Relaxed structures: InAlPSb

One point defect at a time was put into InAlPSb: Al vacancy (site 4 of 4); In vacancy (site 2 of 4); Sb vacancy (site 2 of 4). The perfect cell has 32 atoms. Its lattice was held, and the atoms relaxed.

InAlPSb (P1), relaxed in r2SCAN:
32
Lattice="-0.6238 -4.2549 7.3456 0.6238 -4.2549 -7.3456 13.9542 2.1275 0.048" pbc="T T T"
Al 7.501 -2.127 -5.341
P 9.891 -2.128 -5.315
In 4.077 -4.255 -4.487
P 6.673 -4.255 -4.394
Al 0.577 -2.128 -3.725
P 2.965 -2.128 -3.541
In 10.662 -2.128 -2.755
Sb 13.475 -2.128 -2.528
In 7.313 -4.255 -1.903
P 9.825 -4.255 -1.47
P 9.825 0 -1.47
In 3.452 -6.382 -1.069
In 3.452 -2.127 -1.069
Sb 6.183 -6.382 -0.561
Sb 6.183 -2.127 -0.561
Al 13.749 -6.382 0.082
Al 13.749 -2.127 0.082
Sb 2.399 -4.255 0.291
Sb 2.399 0 0.291
Al 10.084 -4.255 0.973
Al 10.084 0 0.973
Sb 12.748 -4.254 1.26
Sb 12.748 0 1.26
Al 6.877 -2.127 2.004
P 9.267 -2.128 2.031
In 3.453 -4.255 2.859
P 6.049 -4.255 2.951
Al -0.047 -2.128 3.62
P 2.341 -2.128 3.805
In 10.038 -2.128 4.591
Sb 12.851 -2.128 4.817
In 6.689 -4.255 5.443

InAlPSb (started in P1), relaxed in PBEsol (doubtful: it relaxed to a cell whose proportions differ from the given one's by over 8%):
{"group": "Cm", "cell": {"a": 27.781, "b": 4.239, "c": 7.337, "beta": 94.64}, "sites": [["Al", "2a", 0.0098, 0.5, 0.4916], ["Al", "2a", 0.2524, 0.5, 0.2708], ["Al", "2a", 0.3635, 0, 0.1278], ["Al", "2a", 0.4922, 0.5, 0.0048], ["In", "2a", 0.1202, 0.5, 0.8522], ["In", "2a", 0.1329, 0, 0.3876], ["In", "2a", 0.2565, 0, 0.7382], ["In", "2a", 0.3736, 0.5, 0.6192], ["P", "2a", 0.096, 0.5, 0.5154], ["P", "2a", 0.2259, 0, 0.3997], ["P", "2a", 0.3382, 0.5, 0.2724], ["P", "2a", 0.3478, 0, 0.7944], ["Sb", "2a", 0.0866, 0, 0.0394], ["Sb", "2a", 0.2196, 0.5, 0.9214], ["Sb", "2a", 0.4599, 0, 0.1662], ["Sb", "2a", 0.4752, 0.5, 0.6487]]}

InAlPSb (started in P1), relaxed in r2SCAN+D4:
{"group": "Cm", "cell": {"a": 27.813, "b": 4.24, "c": 7.345, "beta": 94.64}, "sites": [["Al", "2a", 0.0095, 0.5, 0.4924], ["Al", "2a", 0.2524, 0.5, 0.2698], ["Al", "2a", 0.3641, 0, 0.1278], ["Al", "2a", 0.4926, 0.5, 0.0048], ["In", "2a", 0.1203, 0.5, 0.8528], ["In", "2a", 0.1326, 0, 0.3875], ["In", "2a", 0.2563, 0, 0.7378], ["In", "2a", 0.3736, 0.5, 0.6196], ["P", "2a", 0.0956, 0.5, 0.5163], ["P", "2a", 0.2258, 0, 0.3988], ["P", "2a", 0.3381, 0.5, 0.272], ["P", "2a", 0.3476, 0, 0.7952], ["Sb", "2a", 0.0867, 0, 0.0389], ["Sb", "2a", 0.2197, 0.5, 0.9211], ["Sb", "2a", 0.4603, 0, 0.1658], ["Sb", "2a", 0.4751, 0.5, 0.6494]]}

A neutral Al vacancy (site 4 of 4) in InAlPSb (P1), 32-atom cell, relaxed in r2SCAN:
31
Lattice="-0.6238 -4.2549 7.3456 0.6238 -4.2549 -7.3456 13.9542 2.1275 0.048" pbc="T T T"
P 9.937 -2.085 -5.349
Al 7.609 -2.07 -5.207
In 4.147 -4.252 -4.469
P 6.728 -4.259 -4.377
P 3.017 -2.136 -3.538
Al 0.877 -6.375 -3.29
In 10.648 -2.186 -2.913
Sb 13.499 -2.106 -2.732
In 7.357 -4.269 -1.891
In 7.548 0.009 -1.654
P 10.182 0.003 -1.567
P 9.873 -4.27 -1.478
In 3.503 -2.121 -1.056
In 3.428 -6.389 -0.795
Sb 6.222 -2.152 -0.459
Sb 6.206 -6.359 -0.409
Al 13.534 -1.96 -0.06
Al 13.499 1.975 -0.087
Sb 2.254 -4.137 0.407
Sb 2.206 -0.118 0.37
Sb 11.639 0.005 0.612
Al 10.037 -4.259 1.061
Sb 12.756 -4.249 1.089
P 9.292 -2.176 1.973
Al 6.963 -2.191 2.118
In 3.539 -4.256 2.949
P 6.115 -4.255 3.165
Al 0.037 -6.385 3.415
P 2.55 -2.114 4.004
In 10.019 -2.08 4.405
Sb 12.872 -2.139 4.586

A neutral Al vacancy (site 4 of 4) in InAlPSb (P1), 32-atom cell, relaxed in PBEsol (doubtful: it relaxed to a cell whose proportions differ from the given one's by over 8%):
31
Lattice="-0.6198 -4.2392 7.3109 0.6198 -4.2392 -7.3109 13.8902 2.1196 0.0501" pbc="T T T"
P 9.929 -2.114 -5.342
Al 7.594 -2.068 -5.184
In 4.144 -4.244 -4.454
P 6.712 -4.246 -4.366
P 3.028 -2.128 -3.538
Al 0.865 -6.35 -3.292
In 10.608 -2.176 -2.893
Sb 13.448 -2.075 -2.695
In 7.338 -4.258 -1.888
In 7.494 0.014 -1.654
P 10.106 0.004 -1.563
P 9.847 -4.257 -1.467
In 3.484 -2.115 -1.062
In 3.379 -6.362 -0.784
Sb 6.192 -2.151 -0.458
Sb 6.16 -6.327 -0.406
Al 13.4 1.905 -0.055
Al 13.432 -1.886 -0.021
Sb 2.221 -4.106 0.417
Sb 2.176 -0.132 0.377
Sb 11.448 0.008 0.68
Al 10.003 -4.244 1.063
Sb 12.712 -4.233 1.056
P 9.291 -2.133 1.944
Al 6.956 -2.178 2.107
In 3.544 -4.233 2.926
P 6.112 -4.239 3.143
Al 0.056 -6.362 3.368
P 2.552 -2.107 3.984
In 9.987 -2.076 4.389
Sb 12.827 -2.152 4.582

A neutral Al vacancy (site 4 of 4) in InAlPSb (P1), 32-atom cell, relaxed in r2SCAN+D4:
31
Lattice="-0.6204 -4.2401 7.3184 0.6204 -4.2401 -7.3184 13.9064 2.12 0.0503" pbc="T T T"
P 9.908 -2.085 -5.332
Al 7.585 -2.064 -5.185
In 4.138 -4.24 -4.453
P 6.708 -4.245 -4.362
P 3.01 -2.128 -3.531
Al 0.87 -6.352 -3.296
In 10.61 -2.178 -2.899
Sb 13.453 -2.096 -2.723
In 7.332 -4.256 -1.881
In 7.522 0.01 -1.639
P 10.145 0.003 -1.55
P 9.841 -4.256 -1.469
In 3.49 -2.114 -1.056
In 3.405 -6.366 -0.787
Sb 6.198 -2.145 -0.453
Sb 6.176 -6.336 -0.403
Al 13.482 -1.943 -0.056
Al 13.447 1.96 -0.084
Sb 2.239 -4.117 0.411
Sb 2.192 -0.123 0.373
Sb 11.589 0.006 0.632
Al 10.005 -4.245 1.058
Sb 12.714 -4.234 1.078
P 9.267 -2.162 1.962
Al 6.944 -2.182 2.113
In 3.535 -4.239 2.938
P 6.103 -4.24 3.159
Al 0.04 -6.362 3.392
P 2.543 -2.107 3.99
In 9.987 -2.073 4.392
Sb 12.83 -2.134 4.566

A neutral In vacancy (site 2 of 4) in InAlPSb (P1), 32-atom cell, spin-polarized, relaxed in r2SCAN:
31
Lattice="-0.6238 -4.2549 7.3456 0.6238 -4.2549 -7.3456 13.9542 2.1275 0.048" pbc="T T T"
Al 7.535 -2.122 -5.359
P 9.887 -2.126 -5.437
In 4.103 -4.253 -4.461
P 6.697 -4.247 -4.394
Al 0.515 -6.282 -3.664
Al 0.526 -2.23 -3.654
P 2.933 -2.147 -3.533
Sb 13.064 -2.128 -2.591
In 7.464 -4.221 -1.93
In 7.438 -0.03 -1.94
P 9.912 -4.29 -1.4
P 9.89 0.03 -1.407
In 3.498 -6.373 -1.099
In 3.49 -2.133 -1.077
Sb 6.216 -6.377 -0.609
Sb 6.209 -2.13 -0.553
Al 13.677 -2.128 -0.025
Al 13.742 -6.381 0.084
Sb 2.339 -4.261 0.267
Sb 2.408 0.009 0.305
Al 10.09 -4.28 1.001
Al 10.078 0.023 0.994
Sb 12.767 -4.241 1.289
Sb 12.757 -0.013 1.279
Al 6.914 -2.133 2.028
P 9.294 -2.131 2.064
In 3.41 -4.255 2.86
P 6.03 -4.262 2.943
P 2.298 -2.106 3.795
In 10.057 -2.133 4.631
Sb 12.876 -2.128 4.805

A neutral In vacancy (site 2 of 4) in InAlPSb (P1), 32-atom cell, spin-polarized, relaxed in PBEsol (doubtful):
31
Lattice="-0.6198 -4.2392 7.3109 0.6198 -4.2392 -7.3109 13.8902 2.1196 0.0501" pbc="T T T"
Al 7.553 -2.11 -5.288
P 9.899 -2.118 -5.278
In 4.107 -4.236 -4.438
P 6.679 -4.23 -4.356
Al 0.5 -6.213 -3.624
Al 0.502 -2.269 -3.616
P 2.904 -2.149 -3.528
Sb 12.737 -2.123 -2.65
In 7.526 -4.186 -1.917
In 7.486 -0.047 -1.93
P 9.946 -0.131 -1.451
P 9.98 -4.114 -1.445
In 3.548 -6.348 -1.103
In 3.484 -2.122 -1.078
Sb 6.27 -6.349 -0.593
Sb 6.197 -2.125 -0.542
Al 13.574 -2.122 -0.086
Al 13.67 -6.354 0.075
Sb 2.306 -4.257 0.232
Sb 2.404 0.025 0.297
Al 9.978 -4.285 0.969
Al 9.968 0.043 0.965
Sb 12.669 -4.219 1.29
Sb 12.667 -0.018 1.279
Al 6.894 -2.129 2.043
P 9.266 -2.126 2.087
In 3.378 -4.242 2.834
P 5.991 -4.249 2.945
P 2.285 -2.09 3.77
In 9.924 -2.127 4.704
Sb 12.776 -2.12 4.751

A neutral In vacancy (site 2 of 4) in InAlPSb (P1), 32-atom cell, spin-polarized, relaxed in r2SCAN+D4:
31
Lattice="-0.6204 -4.2401 7.3184 0.6204 -4.2401 -7.3184 13.9064 2.12 0.0503" pbc="T T T"
P 9.858 -2.118 -5.401
Al 7.511 -2.113 -5.335
In 4.092 -4.238 -4.442
P 6.675 -4.231 -4.378
Al 0.506 -6.257 -3.646
Al 0.515 -2.227 -3.636
P 2.916 -2.143 -3.521
Sb 12.988 -2.122 -2.572
In 7.459 -4.197 -1.926
In 7.429 -0.038 -1.937
P 9.903 -4.245 -1.407
P 9.878 0 -1.414
In 3.5 -6.351 -1.095
In 3.475 -2.125 -1.073
Sb 6.213 -6.353 -0.611
Sb 6.187 -2.123 -0.551
Al 13.621 -2.122 -0.016
Al 13.693 -6.358 0.088
Sb 2.326 -4.25 0.261
Sb 2.401 0.013 0.306
Al 10.049 -4.263 0.994
Al 10.037 0.022 0.988
Sb 12.716 -4.229 1.292
Sb 12.708 -0.011 1.282
Al 6.889 -2.126 2.022
P 9.262 -2.124 2.06
In 3.392 -4.241 2.849
P 6.004 -4.248 2.932
P 2.286 -2.096 3.782
In 10.014 -2.126 4.622
Sb 12.828 -2.122 4.79

A neutral Sb vacancy (site 2 of 4) in InAlPSb (P1), 32-atom cell, relaxed in r2SCAN:
31
Lattice="-0.6238 -4.2549 7.3456 0.6238 -4.2549 -7.3456 13.9542 2.1275 0.048" pbc="T T T"
Al 7.513 -2.121 -5.367
P 9.908 -2.121 -5.284
In 3.986 -4.278 -4.608
P 6.621 -4.248 -4.394
Al 0.623 -2.118 -3.701
P 3.046 -2.124 -3.555
In 10.611 -2.126 -2.687
Sb 13.443 -2.118 -2.552
In 6.981 -4 -1.78
In 6.933 -0.261 -1.783
P 9.608 -4.196 -1.415
P 9.554 -0.078 -1.42
In 4.386 -2.097 -1.295
In 3.363 -6.37 -1.026
Sb 6.123 -6.378 -0.558
Al 13.907 -2.061 0.028
Al 13.887 2.066 0.041
Sb 2.621 -3.978 0.073
Sb 2.602 -0.242 0.082
Al 10.142 -4.268 0.982
Al 10.051 0.004 0.982
Sb 12.918 -4.246 1.204
Sb 12.746 -0.008 1.215
P 9.271 -2.14 2.07
Al 6.958 -2.137 2.467
In 3.363 -4.236 2.726
P 5.984 -4.268 2.954
Al -0.098 -2.143 3.607
P 2.294 -2.135 3.806
In 9.875 -2.144 4.731
Sb 12.761 -2.145 4.81

A neutral Sb vacancy (site 2 of 4) in InAlPSb (P1), 32-atom cell, relaxed in PBEsol (doubtful: it relaxed to a cell whose proportions differ from the given one's by over 8%):
31
Lattice="-0.6198 -4.2392 7.3109 0.6198 -4.2392 -7.3109 13.8902 2.1196 0.0501" pbc="T T T"
Al 7.467 -2.11 -5.341
P 9.86 -2.109 -5.254
In 3.963 -4.267 -4.588
P 6.581 -4.227 -4.376
Al 0.638 -2.11 -3.664
P 3.054 -2.119 -3.521
In 10.557 -2.115 -2.677
Sb 13.378 -2.114 -2.537
In 6.95 -3.999 -1.78
In 6.911 -0.237 -1.783
P 9.558 -4.179 -1.415
P 9.508 -0.069 -1.423
In 4.473 -2.098 -1.31
In 3.302 -6.347 -0.987
Sb 6.066 -6.351 -0.558
Al 13.84 -2.057 0.038
Sb 2.61 -3.906 0.065
Sb 2.601 -0.304 0.07
Al 13.825 2.052 0.053
Al 10.095 -4.252 0.979
Al 9.987 0.008 0.978
Sb 12.861 -4.235 1.22
Sb 12.671 -0.011 1.218
P 9.234 -2.132 2.06
Al 6.912 -2.128 2.431
In 3.341 -4.22 2.712
P 5.944 -4.254 2.937
Al -0.088 -2.139 3.589
P 2.295 -2.128 3.808
In 9.821 -2.131 4.7
Sb 12.7 -2.136 4.793

A neutral Sb vacancy (site 2 of 4) in InAlPSb (P1), 32-atom cell, relaxed in r2SCAN+D4:
31
Lattice="-0.6204 -4.2401 7.3184 0.6204 -4.2401 -7.3184 13.9064 2.12 0.0503" pbc="T T T"
Al 7.483 -2.113 -5.347
P 9.874 -2.112 -5.264
In 3.973 -4.264 -4.59
P 6.598 -4.232 -4.376
Al 0.625 -2.11 -3.683
P 3.041 -2.117 -3.535
In 10.574 -2.117 -2.679
Sb 13.396 -2.111 -2.541
In 6.955 -3.98 -1.766
In 6.909 -0.264 -1.771
P 9.574 -4.18 -1.409
P 9.52 -0.077 -1.415
In 4.39 -2.093 -1.284
In 3.345 -6.348 -1.018
Sb 6.099 -6.355 -0.558
Al 13.858 -2.054 0.031
Al 13.84 2.056 0.044
Sb 2.612 -3.958 0.072
Sb 2.594 -0.25 0.08
Al 10.11 -4.252 0.981
Al 10.013 0.005 0.979
Sb 12.876 -4.233 1.205
Sb 12.697 -0.009 1.212
P 9.239 -2.132 2.06
Al 6.93 -2.129 2.454
In 3.353 -4.222 2.718
P 5.963 -4.254 2.943
Al -0.097 -2.136 3.591
P 2.287 -2.128 3.792
In 9.837 -2.135 4.712
Sb 12.714 -2.137 4.794
